Relaxed structures: ScZrP2

In ScZrP2, one P atom in 16 (next to 2 Sc and 4 Zr) was replaced by B, As or Sb. All runs used one cell of 32 atoms, in which the atoms and the lattice relaxed.

ScZrP2 (P4/mmm), relaxed in r2SCAN+SOC:
{"group": "P4/mmm", "cell": {"a": 3.748, "c": 5.292}, "sites": [["P", "1b", 0, 0, 0.5], ["P", "1c", 0.5, 0.5, 0], ["Sc", "1a", 0, 0, 0], ["Zr", "1d", 0.5, 0.5, 0.5]]}

B substituting for P (next to 2 Sc and 4 Zr) in ScZrP2 (P4/mmm), 1 in 16, relaxed in r2SCAN:
{"group": "I4/mmm", "cell": {"a": 10.561, "c": 10.55}, "sites": [["B", "2b", 0, 0, 0.5], ["P", "2a", 0, 0, 0], ["P", "4c", 0, 0.5, 0], ["P", "8h", 0.2495, 0.2495, 0.5], ["P", "16n", 0, 0.2501, 0.2497], ["Sc", "4d", 0, 0.5, 0.25], ["Sc", "4e", 0, 0, 0.2575], ["Sc", "8f", 0.25, 0.25, 0.25], ["Zr", "8i", 0, 0.2521, 0], ["Zr", "8j", 0, 0.2336, 0.5]]}

B substituting for P (next to 2 Sc and 4 Zr) in ScZrP2 (P4/mmm), 1 in 16, relaxed in PBEsol:
{"group": "I4/mmm", "cell": {"a": 10.435, "c": 10.425}, "sites": [["B", "2b", 0, 0, 0.5], ["P", "2a", 0, 0, 0], ["P", "4c", 0, 0.5, 0], ["P", "8h", 0.2496, 0.2496, 0.5], ["P", "16n", 0, 0.2501, 0.2498], ["Sc", "4d", 0, 0.5, 0.25], ["Sc", "4e", 0, 0, 0.2575], ["Sc", "8f", 0.25, 0.25, 0.25], ["Zr", "8i", 0, 0.2515, 0], ["Zr", "8j", 0, 0.2358, 0.5]]}

B substituting for P (next to 2 Sc and 4 Zr) in ScZrP2 (P4/mmm), 1 in 16, relaxed in r2SCAN+SOC:
{"group": "I4/mmm", "cell": {"a": 10.56, "c": 10.548}, "sites": [["B", "2b", 0, 0, 0.5], ["P", "2a", 0, 0, 0], ["P", "4c", 0, 0.5, 0], ["P", "8h", 0.2496, 0.2496, 0.5], ["P", "16n", 0, 0.2501, 0.2497], ["Sc", "4d", 0, 0.5, 0.25], ["Sc", "4e", 0, 0, 0.2574], ["Sc", "8f", 0.25, 0.25, 0.25], ["Zr", "8i", 0, 0.2524, 0], ["Zr", "8j", 0, 0.2334, 0.5]]}

As substituting for P (next to 2 Sc and 4 Zr) in ScZrP2 (P4/mmm), 1 in 16, relaxed in r2SCAN:
{"group": "I4/mmm", "cell": {"a": 10.629, "c": 10.598}, "sites": [["As", "2b", 0, 0, 0.5], ["P", "2a", 0, 0, 0], ["P", "4c", 0, 0.5, 0], ["P", "8h", 0.25, 0.25, 0.5], ["P", "16n", 0, 0.2499, 0.2501], ["Sc", "4d", 0, 0.5, 0.25], ["Sc", "4e", 0, 0, 0.2463], ["Sc", "8f", 0.25, 0.25, 0.25], ["Zr", "8i", 0, 0.2522, 0], ["Zr", "8j", 0, 0.2566, 0.5]]}

As substituting for P (next to 2 Sc and 4 Zr) in ScZrP2 (P4/mmm), 1 in 16, relaxed in PBEsol:
{"group": "I4/mmm", "cell": {"a": 10.509, "c": 10.472}, "sites": [["As", "2b", 0, 0, 0.5], ["P", "2a", 0, 0, 0], ["P", "4c", 0, 0.5, 0], ["P", "8h", 0.2499, 0.2499, 0.5], ["P", "16n", 0, 0.2497, 0.2501], ["Sc", "4d", 0, 0.5, 0.25], ["Sc", "4e", 0, 0, 0.2461], ["Sc", "8f", 0.25, 0.25, 0.25], ["Zr", "8i", 0, 0.2518, 0], ["Zr", "8j", 0, 0.2564, 0.5]]}

As substituting for P (next to 2 Sc and 4 Zr) in ScZrP2 (P4/mmm), 1 in 16, relaxed in r2SCAN+SOC:
{"group": "I4/mmm", "cell": {"a": 10.629, "c": 10.598}, "sites": [["As", "2b", 0, 0, 0.5], ["P", "2a", 0, 0, 0], ["P", "4c", 0, 0.5, 0], ["P", "8h", 0.25, 0.25, 0], ["P", "16n", 0, 0.2498, 0.2501], ["Sc", "4d", 0, 0.5, 0.25], ["Sc", "4e", 0, 0, 0.2463], ["Sc", "8f", 0.25, 0.25, 0.25], ["Zr", "8i", 0, 0.2526, 0], ["Zr", "8j", 0, 0.2566, 0.5]]}

Sb substituting for P (next to 2 Sc and 4 Zr) in ScZrP2 (P4/mmm), 1 in 16, relaxed in r2SCAN:
{"group": "I4/mmm", "cell": {"a": 10.692, "c": 10.639}, "sites": [["P", "2a", 0, 0, 0], ["P", "4c", 0, 0.5, 0], ["P", "8h", 0.2499, 0.2499, 0], ["P", "16n", 0, 0.25, 0.2499], ["Sb", "2b", 0, 0, 0.5], ["Sc", "4d", 0, 0.5, 0.25], ["Sc", "4e", 0, 0, 0.2382], ["Sc", "8f", 0.25, 0.25, 0.25], ["Zr", "8i", 0, 0.2539, 0], ["Zr", "8j", 0, 0.2648, 0.5]]}

Sb substituting for P (next to 2 Sc and 4 Zr) in ScZrP2 (P4/mmm), 1 in 16, relaxed in PBEsol:
{"group": "I4/mmm", "cell": {"a": 10.57, "c": 10.512}, "sites": [["P", "2a", 0, 0, 0], ["P", "4c", 0, 0.5, 0], ["P", "8h", 0.2499, 0.2499, 0.5], ["P", "16n", 0, 0.2497, 0.2502], ["Sb", "2b", 0, 0, 0.5], ["Sc", "4d", 0, 0.5, 0.25], ["Sc", "4e", 0, 0, 0.2379], ["Sc", "8f", 0.25, 0.25, 0.25], ["Zr", "8i", 0, 0.2532, 0], ["Zr", "8j", 0, 0.2648, 0.5]]}

Sb substituting for P (next to 2 Sc and 4 Zr) in ScZrP2 (P4/mmm), 1 in 16, relaxed in r2SCAN+SOC:
{"group": "I4/mmm", "cell": {"a": 10.691, "c": 10.64}, "sites": [["P", "2a", 0, 0, 0], ["P", "4c", 0, 0.5, 0], ["P", "8h", 0.2499, 0.2499, 0], ["P", "16n", 0, 0.25, 0.2499], ["Sb", "2b", 0, 0, 0.5], ["Sc", "4d", 0, 0.5, 0.25], ["Sc", "4e", 0, 0, 0.2382], ["Sc", "8f", 0.25, 0.25, 0.25], ["Zr", "8i", 0, 0.2539, 0], ["Zr", "8j", 0, 0.2649, 0.5]]}
